Computed properties of Ba3Zr2SnO9 (Cmmm)

This crystal was modelled from Ba3Ti2SnO9 (Cmmm; itself made from BaTiO3 by substitution) by replacing Ti by Zr.

How was it computed?
We optimised the atoms and lattice with plane-wave PBE in GPAW, keeping the symmetry. We then ran r2SCAN (VASP) on the result. For comparison we relaxed it with the machine-learned potential SevenNet-0.

Computing times, on virtual CPUs of a shared server
Method | k-points | One run
PBE (GPAW) | 4×4×6 | 7 min on 8 CPUs
r2SCAN (VASP) | 4×4×6 | not given
SevenNet-0 | n/a | under 1 s on 1 CPU
One run is the wall time to compute the 15-atom cell from scratch, at fixed geometry with those k-points, plus any analysis of its bands, orbitals and charges, which differs between methods.

Where are the atoms?
The crystal is orthorhombic (Cmmm). Its primitive cell in POSCAR format:
Ba3Zr2SnO9
1.0
7.5107 5.6335 0
-9.3887 0.0006 0
0 0 4.2213
O Zr Sn Ba
9 2 1 3
Direct
0.5 0 0
0.8335 0.1665 0.5
0.6656 0.8314 0
0.8314 0.6656 0
0.1665 0.8335 0.5
0 0.5 0
0.1686 0.3344 0
0.5 0.5 0.5
0.3344 0.1686 0
0.8336 0.1664 0
0.1664 0.8336 0
0.5 0.5 0
0.3347 0.6653 0.5
0.6653 0.3347 0.5
0 0 0.5

Zr has 6 O at 2.10 to 2.11 Å; Sn has 6 O at 2.09 to 2.11 Å.

What does the calculation predict?
Property | Method and value
Band gap (eV) | PBE gives 3.61, r2SCAN gives 4.15
Formation energy (eV/atom) | PBE gives −2.929, SevenNet-0 gives −2.938
Volume per atom (Å³) | PBE gives 14.89, SevenNet-0 gives 15.16
Bulk modulus (GPa) | SevenNet-0 gives 148

In PBE the gap is indirect; the valence edge is mainly O p; the conduction edge is mainly Sn s and O p.

What is known of its stability?
At 0 K, SevenNet-0 finds no imaginary vibration in a supercell of 60 atoms.